Relaxed structures: Ge11C

Films of Ge11C with (100) faces were cut to different thicknesses. Each has the bulk's composition, and bare surfaces. The in-plane lattice was held at the bulk's, and all atoms relaxed.

Ge11C (C2), relaxed in PBEsol (GPAW):
{"group": "C2", "cell": {"a": 8.139, "b": 8.083, "c": 6.847, "beta": 92.9}, "sites": [["C", "2b", 0, 0.9066, 0.5], ["Ge", "2a", 0, 0.0976, 0], ["Ge", "4c", 0.0902, 0.7497, 0.7163], ["Ge", "4c", 0.0925, 0.2713, 0.7276], ["Ge", "4c", 0.095, 0.5077, 0.2534], ["Ge", "4c", 0.1982, 0.0697, 0.4774], ["Ge", "4c", 0.2284, 0.8995, 0.0024]]}

The (100) surface of Ge11C (C2), 4.1 Å film, relaxed in r2SCAN (VASP):
12
Lattice="7.0013 0 0 0 8.0829 0 0 0 16.7149" pbc="T T F"
Ge 0.221 2.848 6.912
Ge 3.484 4.769 7.042
Ge 3.177 0.097 7.1
Ge 5.205 6.38 8.051
Ge 5.252 2.028 8.269
Ge 2.173 2.028 8.446
C 3.712 3.267 8.357
Ge 0.212 4.904 8.357
Ge 2.22 6.38 8.664
Ge 4.248 0.097 9.615
Ge 3.941 4.769 9.673
Ge 0.202 2.848 9.803

The (100) surface of Ge11C (C2), 4.1 Å film, relaxed in PBEsol (GPAW):
12
Lattice="6.8469 0 0 0 8.0824 0 0 0 16.7149" pbc="T T F"
Ge 0.321 2.822 6.928
Ge 3.14 0.118 7.075
Ge 3.231 4.764 7.077
Ge 5.069 6.435 7.91
Ge 5.114 1.973 8.123
C 3.63 3.258 8.357
Ge 0.207 4.931 8.357
Ge 2.147 1.973 8.591
Ge 2.192 6.435 8.805
Ge 4.121 0.118 9.64
Ge 4.03 4.764 9.638
Ge 0.093 2.822 9.787

The (100) surface of Ge11C (C2), 8.1 Å film, relaxed in r2SCAN (VASP):
24
Lattice="7.0013 0 0 0 8.0829 0 0 0 20.7798" pbc="T T F"
Ge 2.558 4.457 7.065
Ge 2.014 0.559 7.205
Ge 4.311 2.112 7.311
Ge 6.911 2.109 7.494
Ge 4.888 6.15 7.776
Ge 6.963 4.615 8.218
C 3.37 3.364 8.597
Ge 1.794 6.475 8.736
Ge 5.416 0.333 8.929
Ge 2.216 1.916 9.349
Ge 3.732 4.97 9.732
Ge 0.44 3.354 10.345
Ge 0.195 7.396 10.435
Ge 3.904 0.928 11.047
Ge 5.42 5.958 11.431
Ge 2.221 4.375 11.851
Ge 5.842 2.434 12.044
C 4.266 7.405 12.183
Ge 0.674 0.574 12.562
Ge 2.749 2.108 13.004
Ge 0.725 6.15 13.285
Ge 3.326 6.154 13.469
Ge 5.623 4.601 13.574
Ge 5.078 0.416 13.715

The (100) surface of Ge11C (C2), 8.1 Å film, relaxed in PBEsol (GPAW):
24
Lattice="6.8469 0 0 0 8.0824 0 0 0 20.7798" pbc="T T F"
Ge 2.464 4.237 7.049
Ge 2.185 0.552 7.102
Ge 0.211 2.426 7.241
Ge 4.462 2.067 7.4
Ge 4.547 6.303 7.88
Ge 6.713 4.77 8.276
C 3.379 3.277 8.614
Ge 1.831 6.452 8.625
Ge 5.407 0.37 9.064
Ge 2.141 1.859 9.311
Ge 3.686 4.814 9.814
Ge 0.271 3.285 10.279
Ge 0.351 7.326 10.5
Ge 3.782 0.773 10.966
Ge 5.327 5.9 11.468
Ge 2.061 4.411 11.716
Ge 5.637 2.411 12.155
C 4.089 7.318 12.166
Ge 0.755 0.728 12.504
Ge 2.921 2.262 12.9
Ge 3.005 6.108 13.379
Ge 0.41 6.467 13.539
Ge 5.004 0.196 13.731
Ge 5.283 4.593 13.678

The (100) surface of Ge11C (C2), 12.2 Å film, relaxed in r2SCAN (VASP):
36
Lattice="7.0013 0 0 0 8.0829 0 0 0 24.8447" pbc="T T F"
Ge 2.519 4.411 7.109
Ge 1.928 0.515 7.339
Ge 4.238 1.923 7.389
Ge 6.766 2.032 7.369
Ge 4.838 6.023 7.768
Ge 6.956 4.581 8.043
C 3.325 3.25 8.59
Ge 1.795 6.415 8.781
Ge 5.435 0.132 8.934
Ge 2.113 1.913 9.451
Ge 3.803 4.84 9.789
Ge 0.203 3.387 10.191
Ge 0.176 7.339 10.519
Ge 3.892 0.748 10.858
Ge 2.046 4.415 11.548
Ge 5.302 6.171 11.684
Ge 5.579 2.399 11.798
Ge 0.423 0.852 12.422
C 3.924 7.485 12.422
Ge 2.269 2.399 13.047
Ge 2.546 6.171 13.161
Ge 5.802 4.415 13.297
Ge 3.956 0.748 13.986
Ge 0.671 7.339 14.326
Ge 0.644 3.387 14.654
Ge 4.045 4.84 15.056
Ge 5.735 1.913 15.394
Ge 2.413 0.132 15.911
Ge 6.053 6.415 16.064
C 4.523 3.25 16.254
Ge 0.892 4.581 16.802
Ge 3.011 6.023 17.077
Ge 5.92 0.515 17.506
Ge 3.61 1.923 17.455
Ge 1.082 2.032 17.476
Ge 5.329 4.411 17.736

The (100) surface of Ge11C (C2), 12.2 Å film, relaxed in PBEsol (GPAW):
36
Lattice="6.8469 0 0 0 8.0824 0 0 0 24.8447" pbc="T T F"
Ge 2.105 0.561 7.221
Ge 2.51 4.207 7.152
Ge 0.105 2.353 7.272
Ge 4.423 1.95 7.522
Ge 4.549 6.1 7.793
Ge 6.776 4.789 8.142
C 3.383 3.214 8.714
Ge 1.891 6.442 8.739
Ge 5.364 0.101 8.988
Ge 2.088 1.856 9.431
Ge 3.812 4.774 9.916
Ge 0.08 3.278 10.125
Ge 0.305 7.329 10.548
Ge 3.776 0.608 10.878
Ge 1.868 4.426 11.482
Ge 5.27 6.123 11.678
Ge 5.325 2.412 11.856
Ge 0.414 0.905 12.422
C 3.837 7.371 12.422
Ge 2.349 2.412 12.988
Ge 2.405 6.123 13.166
Ge 5.807 4.426 13.362
Ge 3.899 0.608 13.967
Ge 0.523 7.329 14.297
Ge 0.748 3.278 14.72
Ge 3.863 4.774 14.929
Ge 5.587 1.856 15.413
Ge 2.311 0.101 15.857
C 4.292 3.214 16.131
Ge 5.784 6.442 16.106
Ge 0.899 4.789 16.703
Ge 3.126 6.1 17.051
Ge 3.252 1.95 17.322
Ge 5.57 0.561 17.623
Ge 0.724 2.353 17.573
Ge 5.165 4.207 17.693
